Crystal record: Na2CdThTe4 (P2/m)

This crystal was derived from Li2CaThTe4 (P2/m) by replacing Ca by Cd, then replacing Li by Na.

Structure relaxed by r2SCAN in our DFT code. Also run on that structure: the hybrid HSE06 (our DFT code). Relaxed separately: PBEsol (our DFT code).

Computing times, on virtual CPUs of a shared Intel Xeon server
Method | k-points | One run
r2SCAN (our DFT code) | 4×6×4 | 2.3 min on 2 CPUs
PBEsol (our DFT code) | 4×6×4 | 2.1 min on 1 CPU
MS0 (VASP) | 4×6×4 | not given
HSE06 (our DFT code) | 2×4×2 | 2.2 min on 1 CPU
DSH (VASP) | 2×4×2 | not given
One run is the wall time to compute the 8-atom cell from scratch, at fixed geometry with those k-points, plus any analysis of its bands, orbitals and charges, which differs between methods. One run of DSH (VASP) leaves out the run for its permittivity.

Spin-orbit coupling is left out of the properties listed below, though the crystal holds Te and Th.

data_Na2CdThTe4
_symmetry_space_group_name_H-M 'P2/m'
_symmetry_Int_Tables_number 10
_cell_length_a 7.72
_cell_length_b 4.467
_cell_length_c 7.984
_cell_angle_alpha 90
_cell_angle_beta 109.8
_cell_angle_gamma 90
loop_
_atom_site_label
_atom_site_fract_x
_atom_site_fract_y
_atom_site_fract_z
Na1 0 0 0
Na2 0.5 0.5 0
Cd1 0 0.5 0.5
Te1 0.2324 0 0.7219
Te2 0.2593 0.5 0.2537
Th1 0.5 0 0.5

Na has 6 Te at 3.18 to 3.33 Å; Th has 6 Te at 3.14 Å; Cd has 6 Te at 3.03 to 3.25 Å.

At 0 K, r2SCAN finds no imaginary vibration at the zone centre, though PBEsol finds a vibration that is very soft or unstable.

Band gap (eV): r2SCAN gives 1.27, HSE06 gives 1.53, PBEsol gives 0.93
Formation energy (eV/atom): r2SCAN gives −1.116, PBEsol gives −0.862
Volume per atom (Å³): r2SCAN gives 32.38, PBEsol gives 31.23
Mean static permittivity: r2SCAN gives 22.4
Bulk modulus (GPa): PBEsol gives 30
Long-wavelength refractive index: r2SCAN gives 2.69

In r2SCAN the gap is indirect; the valence edge is mainly Te p; the conduction edge is mainly Cd s, Th d and Te p.